Relaxed structures from a DFT study of B on P's site in GaP (F-43m)

They can include metastable forms and reference structures, such as a clean host or a free molecule. Learned potentials proposed many of the starting structures, and made any amorphous part.

A periodic cell (BGa27P26, charge -2), relaxed in r2SCAN:
54
Lattice="-8.178 0 8.178 0 8.178 8.178 -8.178 8.178 0" pbc="T T T"
Ga -5.449 2.73 2.727
Ga -8.187 5.471 2.736
Ga -10.885 8.17 2.735
P -4.086 4.1 4.089
P -6.8 6.842 4.062
P -9.522 9.556 4.072
Ga -5.475 5.466 5.446
Ga -8.186 8.169 5.432
Ga -8.174 2.732 5.483
Ga -13.617 8.17 5.47
Ga -10.904 10.896 5.45
P -6.777 4.066 6.84
P -9.532 6.803 6.82
P -4.081 6.819 6.807
P -6.815 9.541 6.808
P -12.28 9.555 6.832
P -9.54 12.276 6.811
Ga -10.873 2.732 8.176
Ga -8.174 5.421 8.177
Ga -13.616 5.472 8.165
Ga -10.919 8.169 8.168
Ga -5.449 8.179 8.174
Ga -8.179 10.909 8.175
Ga -10.899 13.642 8.197
Ga -13.78 10.737 8.336
Ga -16.178 8.348 8.354
P -6.811 6.809 9.542
P -9.542 9.539 9.538
P -4.081 9.539 9.543
B -14.995 9.572 9.536
P -12.285 12.246 9.513
P -6.812 12.273 9.54
P -9.516 15.018 9.529
P -9.514 4.067 9.572
P -12.289 6.842 9.552
Ga -13.808 8.353 10.72
Ga -16.198 10.737 10.747
Ga -10.906 5.465 10.879
Ga -8.178 8.178 10.906
Ga -10.926 10.912 10.906
Ga -13.625 13.603 10.905
P -12.296 9.52 12.233
P -15.019 12.246 12.242
P -9.545 6.819 12.272
P -6.809 9.538 12.273
P -9.535 12.255 12.271
P -12.267 14.982 12.265
Ga -10.904 8.222 13.626
Ga -13.624 10.912 13.6
Ga -16.332 13.642 13.631
Ga -10.901 13.624 13.63
P -9.507 9.516 15.024
P -12.262 12.255 14.993
P -15.002 15.019 15.016

A periodic cell (BGa27P26), relaxed in r2SCAN:
54
Lattice="-8.178 0 8.178 0 8.178 8.178 -8.178 8.178 0" pbc="T T T"
Ga -2.709 0.009 2.716
Ga -5.451 2.728 2.725
Ga -8.181 5.465 2.73
P -9.497 9.537 4.048
P -4.086 4.079 4.089
P -6.801 6.82 4.07
Ga -5.461 5.465 5.449
Ga -8.168 8.184 5.439
Ga -5.455 0.007 5.464
Ga -8.189 2.728 5.471
Ga -2.725 2.737 5.45
Ga -10.902 5.458 5.453
P -6.806 4.066 6.834
P -9.54 6.817 6.811
P -4.085 6.803 6.812
P -6.806 9.539 6.81
P -9.54 12.255 6.813
P -12.305 9.537 6.855
Ga -10.879 2.727 8.163
Ga -13.621 5.467 8.172
Ga -8.181 5.46 8.173
Ga -2.723 5.464 8.184
Ga -10.916 8.184 8.184
Ga -5.448 8.184 8.175
Ga -8.175 10.906 8.178
Ga -16.197 8.333 8.327
Ga -13.8 10.834 8.346
P -9.516 4.064 9.547
P -6.811 6.812 9.543
B -14.992 9.502 9.537
P -9.542 9.538 9.544
P -4.083 9.539 9.535
P -12.286 12.243 9.537
P -6.811 12.26 9.539
P -9.52 14.997 9.528
P -12.284 6.823 9.552
Ga -16.182 10.833 10.736
Ga -13.787 8.338 10.752
Ga -10.905 5.465 10.893
Ga -8.179 8.184 10.906
Ga -10.92 10.908 10.917
Ga -13.619 13.64 10.911
P -12.287 9.503 12.242
P -14.994 12.245 12.247
P -9.54 6.802 12.268
P -6.816 9.537 12.27
P -9.541 12.258 12.272
P -12.257 14.996 12.271
Ga -8.168 5.464 13.63
Ga -10.902 8.203 13.628
Ga -13.612 10.908 13.609
P -9.512 9.499 15.016
P -12.258 12.256 14.991
P -15.001 14.996 15.008

A periodic cell (BGa27P26, atomic moments summing to 1.2 μB), relaxed in r2SCAN:
54
Lattice="-8.178 0 8.178 0 8.178 8.178 -8.178 8.178 0" pbc="T T T"
Ga -5.452 2.731 2.723
Ga -8.164 5.487 2.727
P -4.085 4.087 4.089
P -6.795 6.852 4.071
P -9.534 9.522 4.084
Ga -2.724 2.737 5.45
Ga -10.901 5.452 5.45
Ga -5.457 5.462 5.448
Ga -8.181 2.736 5.45
Ga -8.177 8.175 5.456
P -6.798 4.049 6.834
P -9.532 6.792 6.821
P -4.086 6.809 6.816
P -12.268 9.52 6.817
P -6.812 9.539 6.818
P -9.536 12.266 6.815
Ga -10.904 2.736 8.173
Ga -8.172 5.428 8.182
Ga -13.624 5.486 8.185
Ga -2.722 5.462 8.18
Ga -10.896 8.176 8.177
Ga -5.451 8.181 8.178
Ga -8.173 10.91 8.181
Ga -8.069 0.215 8.278
Ga -13.743 10.743 8.264
P -6.812 6.805 9.539
P -9.534 9.539 9.543
P -4.09 9.539 9.54
P -12.292 12.218 9.529
P -6.81 12.272 9.54
P -9.512 15.029 9.537
P -9.518 4.048 9.554
P -12.28 6.851 9.555
B -14.981 9.53 9.554
Ga -13.737 8.384 10.795
Ga -16.26 10.746 10.789
Ga -10.905 5.462 10.897
Ga -8.175 8.179 10.902
Ga -2.731 8.176 10.906
Ga -10.901 10.912 10.909
Ga -13.635 13.607 10.896
P -15.003 12.221 12.241
P -9.538 6.81 12.267
P -12.263 9.537 12.267
P -6.813 9.539 12.263
P -9.53 12.276 12.258
P -12.272 14.969 12.26
Ga -8.17 5.463 13.63
Ga -10.903 8.188 13.63
Ga -5.448 8.176 13.621
Ga -13.622 10.912 13.629
P -9.539 9.539 14.992
P -12.27 12.276 14.997
P -14.996 15.029 15.018

A periodic cell (BGa27P26, charge -1, atomic moments summing to 0.6 μB), relaxed in r2SCAN:
54
Lattice="-8.178 0 8.178 0 8.178 8.178 -8.178 8.178 0" pbc="T T T"
Ga -5.452 2.729 2.724
Ga -8.184 5.465 2.734
Ga -10.886 8.176 2.721
P -4.087 4.086 4.089
P -6.799 6.829 4.066
P -9.506 9.542 4.056
Ga -5.464 5.464 5.448
Ga -8.173 8.175 5.436
Ga -8.184 2.727 5.474
Ga -2.724 2.728 5.451
Ga -10.902 5.453 5.452
Ga -13.63 8.175 5.467
P -6.798 4.069 6.835
P -9.539 6.815 6.814
P -4.085 6.813 6.811
P -12.297 9.543 6.848
P -6.811 9.54 6.81
P -9.539 12.264 6.814
Ga -10.877 2.726 8.168
Ga -8.18 5.447 8.173
Ga -13.618 5.467 8.168
Ga -2.724 5.463 8.188
Ga -10.917 8.175 8.18
Ga -5.449 8.182 8.177
Ga -8.174 10.906 8.178
Ga -16.189 8.336 8.337
Ga -13.795 10.802 8.343
P -6.812 6.812 9.542
B -14.994 9.53 9.537
P -9.541 9.539 9.541
P -4.082 9.54 9.54
P -12.285 12.246 9.53
P -6.811 12.27 9.539
P -9.517 15.005 9.527
P -9.516 4.068 9.554
P -12.287 6.83 9.554
Ga -13.794 8.341 10.74
Ga -16.186 10.801 10.738
Ga -10.905 5.463 10.89
Ga -8.177 8.182 10.905
Ga -10.921 10.906 10.913
Ga -13.622 13.626 10.909
P -12.29 9.511 12.239
P -15.001 12.247 12.247
P -9.541 6.812 12.267
P -6.811 9.539 12.271
P -9.541 12.257 12.272
P -12.261 14.994 12.269
Ga -10.902 8.209 13.627
Ga -13.616 10.907 13.608
Ga -16.342 13.641 13.629
P -9.51 9.507 15.019
P -12.258 12.256 14.991
P -15.004 15.004 15.013

A periodic cell (BGa64P63, charge -2), relaxed in r2SCAN:
128
Lattice="-10.904 0 10.904 0 10.904 10.904 -10.904 10.904 0" pbc="T T T"
Ga -8.184 5.462 2.721
Ga -10.912 8.209 2.732
Ga -13.6 10.897 2.732
P -4.087 4.088 4.088
P -6.817 6.82 4.087
P -9.522 9.571 4.058
P -12.241 12.287 4.061
Ga -5.456 5.452 5.449
Ga -8.2 8.201 5.429
Ga -10.911 10.897 5.42
Ga -13.61 13.612 5.431
Ga -8.184 2.719 5.463
Ga -10.907 5.453 5.456
Ga -16.354 10.9 5.455
P -6.816 4.088 6.818
P -9.535 6.814 6.815
P -4.089 6.817 6.815
P -12.266 9.54 6.815
P -6.817 9.542 6.809
P -14.993 12.271 6.815
P -9.541 12.265 6.797
P -12.267 14.991 6.811
Ga -10.907 2.729 8.216
Ga -13.627 5.447 8.181
Ga -8.198 5.432 8.198
Ga -10.908 8.173 8.176
Ga -5.456 8.183 8.18
Ga -19.076 10.897 8.21
Ga -13.633 10.9 8.175
Ga -8.184 10.909 8.168
Ga -16.377 13.612 8.198
Ga -10.898 13.623 8.166
Ga -13.628 16.355 8.18
P -12.262 6.809 9.546
P -6.816 6.811 9.542
P -14.993 9.54 9.541
P -9.54 9.539 9.541
P -4.085 9.542 9.543
P -12.268 12.268 9.54
P -6.815 12.264 9.541
P -14.996 14.991 9.541
P -9.544 14.992 9.54
P -12.266 17.723 9.542
P -9.512 4.057 9.572
P -17.746 12.287 9.568
Ga -13.594 2.729 10.9
Ga -10.907 5.413 10.902
Ga -16.352 5.453 10.901
Ga -19.075 8.208 10.896
Ga -13.632 8.173 10.9
Ga -8.184 8.167 10.909
Ga -16.387 10.896 10.897
Ga -10.906 10.902 10.902
Ga -5.443 10.909 10.909
Ga -13.641 13.623 10.91
Ga -8.177 13.631 10.902
Ga -16.376 16.336 10.922
Ga -10.899 16.366 10.909
Ga -13.609 19.104 10.924
Ga -21.635 11.072 11.078
Ga -19.247 13.456 11.071
P -17.749 14.963 12.24
P -12.238 20.474 12.247
P -12.237 4.058 12.296
P -14.993 6.814 12.272
P -9.541 6.796 12.267
P -12.267 9.539 12.268
P -6.815 9.539 12.265
P -17.749 9.571 12.286
B -20.446 12.275 12.266
P -15.01 12.265 12.267
P -9.541 12.265 12.267
P -4.072 12.265 12.267
P -12.267 14.991 12.264
P -6.815 14.991 12.27
P -14.993 17.718 12.261
P -9.541 17.735 12.267
Ga -19.257 11.074 13.454
Ga -21.642 13.456 13.463
Ga -13.611 5.432 13.611
Ga -16.379 8.201 13.608
Ga -10.899 8.168 13.624
Ga -13.64 10.909 13.624
Ga -8.176 10.902 13.632
Ga -16.392 13.634 13.634
Ga -10.906 13.631 13.632
Ga -5.442 13.623 13.624
Ga -19.079 16.319 13.633
Ga -13.634 16.357 13.632
Ga -16.354 19.077 13.633
P -12.266 6.811 14.992
P -14.999 9.542 14.99
P -9.542 9.539 14.993
P -17.752 12.241 14.959
P -12.267 12.263 14.993
P -6.814 12.268 14.994
P -20.473 14.962 14.962
P -14.995 14.987 14.989
P -9.538 14.991 14.994
P -17.723 17.714 14.989
P -12.266 17.716 14.992
P -14.993 20.444 14.992
Ga -16.379 10.927 16.333
Ga -19.079 13.634 16.319
Ga -21.789 16.336 16.335
Ga -13.628 8.183 16.352
Ga -10.899 10.908 16.366
Ga -13.633 13.632 16.36
Ga -16.358 16.352 16.354
Ga -19.078 19.077 16.358
Ga -13.631 19.079 16.357
P -12.265 9.541 17.724
P -14.993 12.259 17.719
P -9.541 12.265 17.737
P -17.723 14.987 17.717
P -12.262 14.986 17.722
P -20.451 17.718 17.719
P -14.992 17.711 17.72
P -17.72 20.444 17.72
Ga -13.609 10.925 19.103
Ga -16.353 13.632 19.078
Ga -19.079 16.357 19.078
Ga -21.787 19.104 19.104
Ga -16.355 19.079 19.081
P -14.99 14.987 20.449
P -17.719 17.716 20.445
P -12.235 12.239 20.478
P -20.465 20.474 20.475

A periodic cell (BGa64P63), relaxed in r2SCAN:
128
Lattice="-10.904 0 10.904 0 10.904 10.904 -10.904 10.904 0" pbc="T T T"
Ga -10.906 8.195 2.729
Ga -13.603 10.902 2.712
P -12.206 12.264 4.031
P -4.081 4.079 4.087
P -6.816 6.807 4.087
P -9.52 9.549 4.067
Ga -5.454 5.452 5.449
Ga -8.186 8.189 5.44
Ga -10.89 10.901 5.43
Ga -13.597 13.628 5.419
Ga -5.449 0.002 5.453
Ga -10.904 5.453 5.453
Ga -13.633 8.181 5.456
Ga -2.729 8.185 5.455
P -6.816 4.079 6.822
P -9.542 6.809 6.82
P -4.088 6.801 6.815
P -12.266 9.543 6.81
P -6.816 9.536 6.812
P -14.992 12.265 6.816
P -9.532 12.264 6.806
P -12.264 14.982 6.809
Ga -10.917 2.725 8.203
Ga -5.485 2.724 8.21
Ga -13.626 5.45 8.183
Ga -8.186 5.445 8.192
Ga -16.352 8.181 8.175
Ga -10.905 8.183 8.176
Ga -5.449 8.185 8.175
Ga -19.094 10.901 8.202
Ga -13.63 10.906 8.178
Ga -8.178 10.905 8.176
Ga -10.899 13.622 8.17
Ga -13.628 16.356 8.18
P -12.268 6.819 9.54
P -6.811 6.807 9.539
P -14.999 9.543 9.543
P -9.539 9.537 9.544
P -4.085 9.536 9.542
P -12.269 12.266 9.54
P -6.816 12.264 9.543
P -14.999 14.982 9.543
P -9.543 14.985 9.538
P -12.265 17.709 9.543
P -9.533 4.065 9.567
P -17.777 12.265 9.6
Ga -13.602 2.723 10.892
Ga -10.911 5.448 10.897
Ga -16.354 5.453 10.904
Ga -19.078 8.197 10.902
Ga -13.632 8.183 10.903
Ga -8.178 8.174 10.905
Ga -16.381 10.901 10.919
Ga -10.906 10.904 10.902
Ga -5.448 10.906 10.905
Ga -13.639 13.622 10.909
Ga -8.179 13.631 10.905
Ga -16.369 16.348 10.912
Ga -10.9 16.355 10.908
Ga -13.615 19.094 10.911
Ga -21.653 11.053 11.05
Ga -19.262 13.548 11.08
P -12.24 20.455 12.246
P -12.237 4.063 12.274
P -14.987 6.809 12.266
P -9.54 6.805 12.268
P -12.264 9.537 12.268
P -6.816 9.537 12.267
P -17.744 9.553 12.29
B -20.444 12.205 12.267
P -15.003 12.263 12.276
P -9.54 12.259 12.268
P -4.078 12.264 12.26
P -17.746 14.967 12.262
P -12.27 14.984 12.265
P -6.81 14.984 12.269
P -14.997 17.713 12.269
P -9.539 17.718 12.267
Ga -19.236 11.054 13.486
Ga -21.627 13.548 13.456
Ga -13.615 5.444 13.622
Ga -16.37 8.19 13.622
Ga -10.903 8.174 13.629
Ga -5.448 8.184 13.632
Ga -13.633 10.905 13.63
Ga -8.175 10.904 13.633
Ga -16.38 13.629 13.645
Ga -10.902 13.631 13.629
Ga -5.443 13.622 13.626
Ga -19.073 16.353 13.639
Ga -13.63 16.356 13.63
Ga -8.181 16.354 13.627
P -12.268 6.808 14.996
P -14.996 9.536 14.992
P -9.541 9.537 14.992
P -17.745 12.235 14.968
P -12.265 12.264 14.992
P -6.812 12.265 14.996
P -20.45 14.97 14.968
P -14.993 14.989 14.993
P -9.537 14.984 14.998
P -17.716 17.724 14.996
P -12.272 17.716 14.999
P -14.985 20.448 14.992
Ga -10.896 5.446 16.343
Ga -16.371 10.92 16.341
Ga -19.067 13.63 16.332
Ga -8.176 8.183 16.359
Ga -10.903 10.906 16.359
Ga -13.63 13.631 16.358
Ga -8.181 13.622 16.365
Ga -16.359 16.354 16.354
P -12.265 9.536 17.722
P -14.992 12.26 17.719
P -9.548 12.263 17.73
P -17.718 14.989 17.72
P -12.265 14.989 17.72
P -20.443 17.713 17.715
P -14.992 17.708 17.72
P -17.718 20.447 17.725
Ga -13.614 10.92 19.097
Ga -16.353 13.631 19.082
Ga -19.081 16.357 19.082
Ga -21.8 19.093 19.095
P -14.99 14.987 20.448
P -17.713 17.716 20.441
P -12.238 12.233 20.471
P -20.465 20.453 20.467

A periodic cell (BGa64P63, charge -1, atomic moments summing to 0.6 μB), relaxed in r2SCAN:
128
Lattice="-10.904 0 10.904 0 10.904 10.904 -10.904 10.904 0" pbc="T T T"
Ga -10.906 8.201 2.73
Ga -13.597 10.898 2.716
P -12.212 12.274 4.036
P -4.084 4.085 4.085
P -6.817 6.813 4.086
P -9.519 9.558 4.062
Ga -5.455 5.454 5.449
Ga -8.19 8.195 5.435
Ga -10.894 10.897 5.422
Ga -13.597 13.625 5.419
Ga -10.905 5.452 5.454
Ga -13.63 8.178 5.453
Ga -16.354 10.902 5.453
P -6.819 4.085 6.819
P -9.538 6.813 6.816
P -4.089 6.811 6.815
P -12.264 9.544 6.81
P -6.815 9.541 6.811
P -14.992 12.271 6.815
P -9.535 12.265 6.8
P -12.262 14.989 6.811
Ga -10.915 2.724 8.208
Ga -13.627 5.448 8.181
Ga -8.192 5.44 8.195
Ga -16.354 8.178 8.177
Ga -10.905 8.18 8.175
Ga -5.453 8.185 8.178
Ga -19.09 10.897 8.208
Ga -13.631 10.903 8.177
Ga -8.18 10.907 8.172
Ga -16.388 13.625 8.21
Ga -10.897 13.622 8.169
Ga -13.627 16.358 8.18
P -12.267 6.82 9.54
P -6.815 6.811 9.541
P -14.998 9.545 9.544
P -9.538 9.539 9.543
P -4.084 9.541 9.541
P -12.268 12.268 9.54
P -6.815 12.264 9.542
P -14.997 14.989 9.545
P -9.544 14.989 9.539
P -12.264 17.717 9.544
P -9.529 4.064 9.569
P -17.772 12.274 9.594
Ga -13.597 2.723 10.893
Ga -10.912 5.437 10.895
Ga -16.353 5.452 10.903
Ga -19.078 8.201 10.9
Ga -13.633 8.18 10.903
Ga -8.182 8.171 10.908
Ga -16.387 10.898 10.914
Ga -10.905 10.904 10.902
Ga -5.445 10.907 10.907
Ga -13.639 13.622 10.911
Ga -8.177 13.631 10.903
Ga -16.374 16.343 10.917
Ga -10.898 16.36 10.91
Ga -13.611 19.1 10.915
Ga -21.647 11.053 11.057
Ga -19.26 13.524 11.079
P -12.235 20.463 12.244
P -12.235 4.063 12.279
P -14.991 6.813 12.27
P -9.541 6.8 12.267
P -12.265 9.54 12.269
P -6.816 9.539 12.266
P -17.749 9.56 12.29
B -20.445 12.224 12.266
P -15.008 12.264 12.272
P -9.54 12.264 12.267
P -4.073 12.265 12.262
P -17.749 14.967 12.257
P -12.268 14.989 12.264
P -6.812 14.989 12.27
P -14.994 17.717 12.265
P -9.54 17.728 12.267
Ga -19.242 11.054 13.477
Ga -21.628 13.524 13.456
Ga -13.611 5.439 13.616
Ga -16.374 8.196 13.618
Ga -10.899 8.172 13.626
Ga -13.636 10.907 13.627
Ga -8.176 10.903 13.632
Ga -16.386 13.627 13.641
Ga -10.904 13.631 13.63
Ga -5.443 13.622 13.623
Ga -19.073 16.343 13.638
Ga -13.631 16.356 13.631
Ga -8.183 16.36 13.624
Ga -16.352 19.084 13.631
P -12.266 6.811 14.992
P -14.997 9.541 14.992
P -9.542 9.539 14.992
P -17.749 12.237 14.964
P -12.265 12.264 14.992
P -6.813 12.267 14.995
P -20.454 14.969 14.965
P -14.994 14.989 14.991
P -9.537 14.989 14.995
P -17.717 17.724 14.994
P -12.268 17.717 14.994
P -14.985 20.449 14.99
Ga -16.374 10.924 16.337
Ga -19.07 13.628 16.327
Ga -21.794 16.343 16.338
Ga -13.63 8.185 16.355
Ga -10.901 10.907 16.363
Ga -13.632 13.631 16.358
Ga -8.184 13.622 16.365
Ga -16.358 16.353 16.354
Ga -19.08 19.084 16.359
P -12.266 9.541 17.723
P -14.992 12.262 17.719
P -9.545 12.265 17.735
P -17.72 14.989 17.718
P -12.264 14.989 17.721
P -20.447 17.717 17.718
P -14.992 17.712 17.72
P -17.72 20.448 17.725
Ga -13.611 10.924 19.1
Ga -16.353 13.631 19.08
Ga -19.08 16.356 19.08
Ga -21.796 19.098 19.099
P -14.99 14.987 20.449
P -17.717 17.717 20.444
P -12.236 12.236 20.474
P -20.467 20.461 20.472

A periodic cell (BGa27P26), relaxed in HSE06:
54
Lattice="-8.178 0 8.178 0 8.178 8.178 -8.178 8.178 0" pbc="T T T"
Ga -8.183 5.462 2.732
Ga -10.876 8.183 2.707
P -9.476 9.543 4.029
P -4.09 4.078 4.083
P -6.795 6.815 4.07
Ga -2.725 2.749 5.449
Ga -8.159 8.18 5.43
Ga -8.193 2.721 5.477
Ga -10.899 5.452 5.453
Ga -5.454 5.462 5.45
Ga -13.643 8.181 5.474
P -6.814 4.077 6.832
P -9.549 6.838 6.805
P -4.08 6.807 6.805
P -6.805 9.54 6.807
P -9.536 12.253 6.816
P -12.325 9.544 6.875
Ga -10.873 2.72 8.163
Ga -13.619 5.463 8.17
Ga -8.191 5.47 8.163
Ga -2.724 5.462 8.176
Ga -10.925 8.181 8.195
Ga -5.444 8.178 8.172
Ga -8.169 10.895 8.184
Ga -16.212 8.309 8.309
Ga -13.816 10.88 8.357
P -9.513 4.072 9.541
P -6.812 6.813 9.54
B -14.992 9.445 9.538
P -9.547 9.541 9.548
P -4.079 9.54 9.534
P -12.287 12.25 9.543
P -6.812 12.269 9.539
P -9.52 14.992 9.522
P -12.285 6.818 9.558
Ga -16.163 10.88 10.725
Ga -13.772 8.309 10.769
Ga -10.902 5.461 10.898
Ga -8.18 8.179 10.907
Ga -10.927 10.899 10.921
Ga -5.457 10.895 10.896
Ga -13.609 13.652 10.918
P -12.291 9.499 12.241
P -14.983 12.255 12.249
P -9.547 6.808 12.271
P -6.819 9.54 12.275
P -9.541 12.256 12.27
P -12.249 15.016 12.279
Ga -8.176 5.462 13.626
Ga -10.903 8.207 13.628
Ga -13.608 10.899 13.608
P -9.512 9.497 15.018
P -12.258 12.255 14.993
P -15.009 14.99 15.009

A periodic cell (BGa27P26, charge -1, net moment 1 μB), relaxed in HSE06:
54
Lattice="-8.178 0 8.178 0 8.178 8.178 -8.178 8.178 0" pbc="T T T"
Ga -8.185 5.466 2.734
Ga -10.875 8.173 2.718
P -9.492 9.553 4.043
P -4.087 4.09 4.087
P -6.795 6.828 4.066
Ga -2.725 2.735 5.449
Ga -5.464 5.46 5.449
Ga -8.17 8.171 5.428
Ga -8.187 2.722 5.479
Ga -10.9 5.447 5.453
Ga -13.633 8.171 5.475
P -6.803 4.075 6.835
P -9.543 6.828 6.811
P -4.08 6.811 6.806
P -6.811 9.54 6.806
P -9.539 12.266 6.814
P -12.31 9.554 6.86
Ga -10.872 2.721 8.167
Ga -13.617 5.467 8.168
Ga -8.185 5.451 8.167
Ga -10.927 8.172 8.183
Ga -5.445 8.178 8.172
Ga -8.173 10.901 8.179
Ga -10.902 13.637 8.188
Ga -16.199 8.316 8.324
Ga -13.804 10.834 8.35
P -6.812 6.814 9.541
B -14.993 9.493 9.538
P -9.547 9.54 9.542
P -4.078 9.54 9.539
P -12.287 12.252 9.534
P -6.812 12.274 9.539
P -9.516 15.005 9.521
P -9.514 4.074 9.551
P -12.288 6.83 9.559
Ga -16.174 10.835 10.732
Ga -13.783 8.319 10.754
Ga -10.903 5.459 10.889
Ga -8.18 8.178 10.908
Ga -10.929 10.9 10.916
Ga -5.453 10.902 10.9
Ga -13.614 13.633 10.915
P -12.293 9.506 12.239
P -14.995 12.255 12.246
P -9.546 6.811 12.272
P -6.813 9.54 12.275
P -9.539 12.256 12.268
P -12.255 15.007 12.273
Ga -10.902 8.208 13.628
Ga -13.614 10.901 13.603
Ga -16.343 13.637 13.628
P -9.51 9.503 15.02
P -12.261 12.255 14.993
P -15.009 15.003 15.012

A periodic cell (BGa27P26, charge -2), relaxed in HSE06:
54
Lattice="-8.178 0 8.178 0 8.178 8.178 -8.178 8.178 0" pbc="T T T"
Ga -5.452 2.728 2.723
Ga -8.187 5.485 2.738
Ga -10.873 8.166 2.735
P -4.088 4.098 4.087
P -6.784 6.845 4.061
P -9.521 9.566 4.069
Ga -5.474 5.463 5.448
Ga -8.186 8.166 5.42
Ga -10.902 10.897 5.45
Ga -8.18 2.733 5.495
Ga -13.617 8.166 5.482
P -6.77 4.065 6.841
P -9.531 6.807 6.82
P -4.085 6.821 6.81
P -6.814 9.541 6.796
P -12.28 9.567 6.832
P -9.538 12.275 6.816
Ga -10.86 2.732 8.171
Ga -8.179 5.411 8.174
Ga -13.615 5.484 8.165
Ga -10.929 8.166 8.166
Ga -5.451 8.184 8.178
Ga -8.173 10.905 8.178
Ga -10.901 13.642 8.196
Ga -13.781 10.739 8.336
Ga -16.176 8.351 8.357
P -6.811 6.799 9.54
P -9.554 9.542 9.539
P -4.069 9.541 9.543
B -14.994 9.575 9.536
P -12.286 12.245 9.503
P -6.813 12.286 9.54
P -9.512 15.02 9.514
P -9.514 4.065 9.581
P -12.291 6.844 9.566
Ga -13.809 8.357 10.719
Ga -16.197 10.739 10.747
Ga -10.905 5.463 10.88
Ga -8.173 8.183 10.902
Ga -10.941 10.912 10.911
Ga -13.622 13.592 10.909
P -12.296 9.504 12.234
P -15.028 12.245 12.242
P -9.542 6.821 12.268
P -6.809 9.541 12.285
P -9.531 12.252 12.264
P -12.267 14.985 12.265
Ga -10.903 8.215 13.628
Ga -13.62 10.912 13.588
Ga -16.333 13.641 13.629
Ga -10.899 13.618 13.631
P -9.506 9.501 15.025
P -12.267 12.252 14.997
P -15.018 15.02 15.019

A periodic cell (BGa27P26), relaxed in HSE06:
54
Lattice="-8.178 0 8.178 0 8.178 8.178 -8.178 8.178 0" pbc="T T T"
Ga -8.167 5.494 2.725
P -4.088 4.091 4.085
P -6.784 6.848 4.068
P -9.531 9.51 4.084
Ga -8.183 2.741 5.444
Ga -2.724 2.751 5.451
Ga -10.9 5.45 5.453
Ga -5.455 5.459 5.45
Ga -8.165 8.158 5.456
P -6.799 4.052 6.831
P -9.53 6.797 6.823
P -4.089 6.811 6.815
P -12.27 9.511 6.822
P -6.809 9.541 6.814
P -9.532 12.267 6.821
Ga -10.907 2.74 8.17
Ga -8.175 5.42 8.178
Ga -13.63 5.494 8.187
Ga -2.721 5.464 8.174
Ga -10.897 8.16 8.187
Ga -5.456 8.175 8.183
Ga -13.729 10.775 8.249
Ga -8.163 10.906 8.187
Ga -8.091 0.212 8.25
P -6.814 6.796 9.539
P -9.537 9.541 9.541
P -4.088 9.542 9.539
P -12.29 12.221 9.529
P -6.812 12.288 9.542
P -9.507 15.037 9.522
P -9.518 4.048 9.555
P -12.286 6.85 9.567
B -14.969 9.502 9.564
Ga -13.717 8.365 10.823
Ga -16.276 10.773 10.808
Ga -10.903 5.46 10.899
Ga -8.169 8.176 10.897
Ga -10.9 10.91 10.913
Ga -5.456 10.909 10.895
Ga -13.634 13.599 10.899
Ga -10.909 16.342 10.898
P -15.004 12.221 12.244
P -9.536 6.811 12.264
P -12.258 9.538 12.271
P -6.813 9.542 12.265
P -9.531 12.286 12.253
P -12.272 14.97 12.256
Ga -8.177 5.463 13.63
Ga -10.901 8.178 13.629
Ga -13.616 10.911 13.63
Ga -13.63 16.341 13.619
P -9.546 9.55 14.983
P -12.277 12.286 15.002
P -15.008 15.034 15.019

A periodic cell (BGa27P26), relaxed in DD-RSH-CAM:
54
Lattice="-8.178 0 8.178 0 8.178 8.178 -8.178 8.178 0" pbc="T T T"
Ga -8.183 5.463 2.732
Ga -10.875 8.185 2.708
P -9.474 9.551 4.027
P -4.09 4.077 4.084
P -6.794 6.815 4.07
Ga -2.725 2.743 5.449
Ga -8.159 8.182 5.429
Ga -8.193 2.721 5.478
Ga -10.899 5.454 5.453
Ga -5.454 5.459 5.451
Ga -13.643 8.183 5.475
P -6.813 4.076 6.833
P -9.55 6.841 6.805
P -4.081 6.806 6.805
P -6.804 9.541 6.807
P -9.537 12.252 6.815
P -12.327 9.552 6.877
Ga -10.872 2.719 8.163
Ga -13.619 5.463 8.17
Ga -8.192 5.47 8.163
Ga -2.725 5.459 8.176
Ga -10.927 8.183 8.195
Ga -5.445 8.178 8.172
Ga -8.169 10.896 8.184
Ga -16.212 8.305 8.308
Ga -13.817 10.876 8.359
P -9.513 4.072 9.543
P -6.812 6.813 9.54
B -14.992 9.448 9.537
P -9.546 9.542 9.548
P -4.079 9.541 9.533
P -12.287 12.251 9.541
P -6.812 12.269 9.539
P -9.521 14.993 9.519
P -12.285 6.819 9.56
Ga -16.161 10.876 10.724
Ga -13.771 8.307 10.77
Ga -10.902 5.459 10.898
Ga -8.18 8.178 10.907
Ga -10.928 10.899 10.921
Ga -5.457 10.896 10.896
Ga -13.608 13.653 10.919
P -12.292 9.496 12.24
P -14.985 12.255 12.248
P -9.547 6.807 12.271
P -6.82 9.541 12.274
P -9.542 12.256 12.27
P -12.249 15.02 12.28
Ga -8.176 5.459 13.626
Ga -10.903 8.205 13.628
Ga -13.607 10.899 13.607
P -9.511 9.493 15.019
P -12.257 12.255 14.992
P -15.011 14.989 15.007
